Relaxed structures: Rh3Bi2S2

The amount of Sn in Rh3Bi2S2 was varied, by putting it in place of one Bi atom (site 1 of 2) in cells of 28 and 14 atoms. In each cell the atoms and the lattice relaxed.

Rh3Bi2S2 (C2/m), relaxed in PBEsol (VASP):
{"group": "C2/m", "cell": {"a": 11.282, "b": 8.307, "c": 7.908, "beta": 133.29}, "sites": [["Bi", "4i", 0.0013, 0.5, 0.7524], ["Bi", "4i", 0.0068, 0, 0.7501], ["Rh", "4e", 0.25, 0.25, 0], ["Rh", "4g", 0, 0.2468, 0], ["Rh", "4i", 0.2435, 0, 0.2429], ["S", "8j", 0.2253, 0.2294, 0.6887]]}

Rh3Bi2S2 (C2/m), relaxed in SCAN (VASP):
{"group": "C2/m", "cell": {"a": 11.298, "b": 8.463, "c": 7.906, "beta": 132.46}, "sites": [["Bi", "4i", 0.0036, 0.5, 0.2511], ["Bi", "4i", 0.0145, 0, 0.7758], ["Rh", "4e", 0.25, 0.25, 0], ["Rh", "4g", 0, 0.2747, 0], ["Rh", "4i", 0.2323, 0.5, 0.7459], ["S", "8j", 0.2276, 0.2333, 0.6916]]}

Rh3Bi2S2 (C2/m), relaxed in vdW-DF (SIESTA):
{"group": "C2/m", "cell": {"a": 11.782, "b": 8.585, "c": 8.41, "beta": 133.64}, "sites": [["Bi", "4i", 0.0017, 0.5, 0.7521], ["Bi", "4i", 0.007, 0, 0.7586], ["Rh", "4e", 0.25, 0.25, 0], ["Rh", "4g", 0, 0.2473, 0], ["Rh", "4i", 0.242, 0, 0.2386], ["S", "8j", 0.2262, 0.2287, 0.6977]]}

Sn substituting for Bi (site 1 of 2) in Rh3Bi2S2 (C2/m), 12.5% Sn, relaxed in PBEsol (VASP):
28
Lattice="-5.3965 0 5.7836 5.8626 0 5.7268 0 8.269 0" pbc="T T T"
Rh 1.376 0 1.396
Bi -1.338 4.134 1.442
S 1.419 2.249 1.778
S 1.419 6.02 1.778
S -1.18 1.886 3.956
S -1.18 6.383 3.956
Bi -3.959 0 4.306
Bi 1.586 0 4.316
Bi 1.672 4.134 4.325
Bi -4.057 4.134 4.354
Rh -1.206 4.134 4.366
Rh 0.239 2.09 5.748
Rh 0.239 6.179 5.748
Rh -5.391 2.021 5.777
Rh 3.06 2.046 5.785
Rh -2.576 2.068 5.758
Rh -5.391 6.248 5.777
Rh -2.576 6.201 5.758
Rh 3.06 6.223 5.785
Sn 4.457 0 7.125
Rh 1.678 4.134 7.148
Bi -1.151 0 7.193
Bi -1.185 4.134 7.198
S 1.636 1.886 7.551
S 1.636 6.383 7.551
S -0.966 2.249 9.739
S -0.966 6.02 9.739
Rh -0.949 0 10.121

Sn substituting for Bi (site 1 of 2) in Rh3Bi2S2 (C2/m), 12.5% Sn, relaxed in vdW-DF (SIESTA):
28
Lattice="-5.692 0 6.1897 6.0442 0 5.9988 0 8.5605 0" pbc="T T T"
Rh 1.421 0 1.442
Bi -1.415 4.28 1.541
S 1.492 2.328 1.813
S 1.492 6.233 1.813
S -1.315 1.956 4.269
S -1.315 6.604 4.269
Bi 1.6 0 4.556
Rh 4.564 0 4.574
Bi 1.647 4.28 4.613
Bi -4.233 0 4.674
Bi -4.281 4.28 4.657
Rh -1.329 4.28 4.679
Rh -2.742 2.146 6.144
Rh 3.124 2.13 6.074
Rh 0.184 2.157 6.09
Rh -2.742 6.415 6.144
Rh 0.184 6.403 6.09
Rh 3.124 6.43 6.074
Sn 4.592 0 7.448
Rh 1.681 4.28 7.521
Bi -1.291 0 7.633
Bi -1.272 4.28 7.592
S 1.669 1.951 7.921
S 1.669 6.61 7.921
S -1.152 2.325 10.372
S -1.152 6.235 10.372
Rh 0.364 2.106 12.172
Rh 0.364 6.455 12.172

Sn substituting for Bi (site 1 of 2) in Rh3Bi2S2 (C2/m), 25% Sn, relaxed in PBEsol (VASP) (doubtful):
14
Lattice="-5.6225 -4.1218 0.0415 -5.6225 4.1218 0.0415 -0.2193 4.1218 -5.7414" pbc="T T T"
Rh -3.014 2.082 -5.691
Rh -8.637 2.04 -5.65
Rh -4.452 0 -4.3
Bi -7.21 4.122 -4.26
Sn -1.615 4.122 -4.345
S -10.057 1.872 -3.873
S -4.435 2.25 -3.915
S -1.428 2.247 -1.782
S -7.05 1.875 -1.74
Bi -9.794 0 -1.377
Bi -4.284 0 -1.39
Rh -1.425 0 -1.387
Rh -5.613 -2.105 0.03
Rh -5.613 2.105 0.03

Sn substituting for Bi (site 1 of 2) in Rh3Bi2S2 (C2/m), 25% Sn, relaxed in SCAN (VASP):
14
Lattice="-5.7563 -4.1224 0.3061 -5.7563 4.1224 0.3061 0.0456 4.1224 -5.7576" pbc="T T T"
Rh -2.79 2.175 -5.528
Rh -2.79 6.07 -5.528
Sn -1.368 4.122 -4.444
Bi -7.158 4.122 -4.032
Rh -4.584 0 -3.827
S -4.208 2.245 -3.749
S -9.964 1.878 -3.443
S -1.531 2.241 -1.675
S -7.287 1.882 -1.369
Rh -6.921 4.122 -1.327
Bi -4.437 0 -1.089
Bi -10.017 0 -0.887
Rh -5.729 -2.131 0.287
Rh -5.729 2.131 0.287

Sn substituting for Bi (site 1 of 2) in Rh3Bi2S2 (C2/m), 25% Sn, relaxed in vdW-DF (SIESTA):
14
Lattice="-5.8523 -4.267 0.1039 -5.8523 4.267 0.1039 -0.1671 4.267 -6.0975" pbc="T T T"
Rh -3.071 2.147 -6.02
Rh -8.923 2.12 -5.916
Sn -1.607 4.267 -4.636
Rh -10.423 4.267 -4.458
Bi -7.463 4.267 -4.447
S -4.533 2.328 -4.173
S -10.386 1.939 -4.069
S -1.499 2.32 -1.82
S -7.351 1.947 -1.717
Bi -4.446 0 -1.435
Rh -1.493 0 -1.407
Bi -10.23 0 -1.302
Rh -5.838 -2.166 0.087
Rh -5.838 2.166 0.087
